Crystal record: Hf4Ti4BiAsSb2 (Amm2)

This crystal was derived from Hf2Ti2BiSb (I4mm) by replacing 50% of the Bi by As in an ordered pattern.

Structure relaxed by r2SCAN in our DFT code. Relaxed separately: the hybrid HSE06 (our DFT code), PBEsol (our DFT code) and the machine-learned potential PET-OMAD-S.

Computing times, on virtual CPUs of a shared AMD EPYC server
Method | k-points | One run
r2SCAN (our DFT code) | 6×6×6 | 3.1 min on 1 CPU
PBEsol (our DFT code) | 6×6×6 | 2.2 min on 1 CPU
revTPSS (VASP) | 6×6×6 | not given
OFR2 (VASP) | 6×6×6 | not given
HSE06 (our DFT code) | 6×6×6 | 2.6 min on 12 CPUs
HSE03 (our DFT code) | 6×6×6 | 2.3 min on 12 CPUs
PET-OMAD-S | n/a | under 1 s on 1 CPU
PBEsol+DMFT (w2dynamics) | 6×6×6 | not given
One run is the wall time to compute the 12-atom cell from scratch, at fixed geometry with those k-points, plus any analysis of its bands, orbitals and charges, which differs between methods. DMFT's k-points and times are for primitive cells, which can have fewer atoms, and one run covers its bands and all the iterations of its loop.

HSE06 tends to make a metal's bands too wide and its moments too large, so a GGA is often nearer to measurement. The density of states is a broadened average over interpolated bands, and can be 20% or more from the value at the Fermi level itself.

data_Hf4Ti4BiAsSb2
_symmetry_space_group_name_H-M 'Amm2'
_symmetry_Int_Tables_number 38
_cell_length_a 5.576
_cell_length_b 5.575
_cell_length_c 15.236
_cell_angle_alpha 90
_cell_angle_beta 90
_cell_angle_gamma 90
loop_
_atom_site_label
_atom_site_fract_x
_atom_site_fract_y
_atom_site_fract_z
Ti1 0.2558 0.2563 0.322
Sb1 0.5 0 0.9568
Sb2 0 0 0.4532
Hf1 0 0 0.9978
Hf2 0.5 0 0.508
Hf3 0 0 0.6459
Hf4 0.5 0 0.1477
As1 0.5 0 0.6926
Bi1 0 0 0.1905

Property | Method and value
Formation energy (eV/atom) | r2SCAN gives −0.551, HSE06 gives −0.586, PBEsol gives −0.535, PET-OMAD-S gives −0.534
Volume per atom (Å³) | r2SCAN gives 19.73, HSE06 gives 19.62, PBEsol gives 19.25, PET-OMAD-S gives 19.26
Bulk modulus (GPa) | PBEsol gives 131
Density of states within 0.4 eV of E_F (states/eV per atom) | r2SCAN gives 0.61, HSE06 gives 0.46, PBEsol gives 0.66
Shear modulus (GPa) | PBEsol gives 44
Debye temperature from elasticity (K) | PBEsol gives 259

It has no band gap in r2SCAN, and the states at the Fermi level are mainly Ti d and Hf d. It has none in HSE06 or HSE03 either. Dynamical mean-field theory (PBEsol+DMFT in w2dynamics; U = 3.7 eV and J = 0.57 eV on Ti d; a static U of 2 eV on As p and 2 eV on Sb p) describes the paramagnet at 600 K. Such results depend on U and J, and some true Mott insulators stay metals. The paramagnet is a Fermi liquid. It has a mass enhancement of 1.2 and no large unscreened d moment.

At 0 K, r2SCAN finds no imaginary vibration at the zone centre, though PET-OMAD-S finds it unstable, with imaginary vibration at the zone centre (down to 76i cm⁻¹).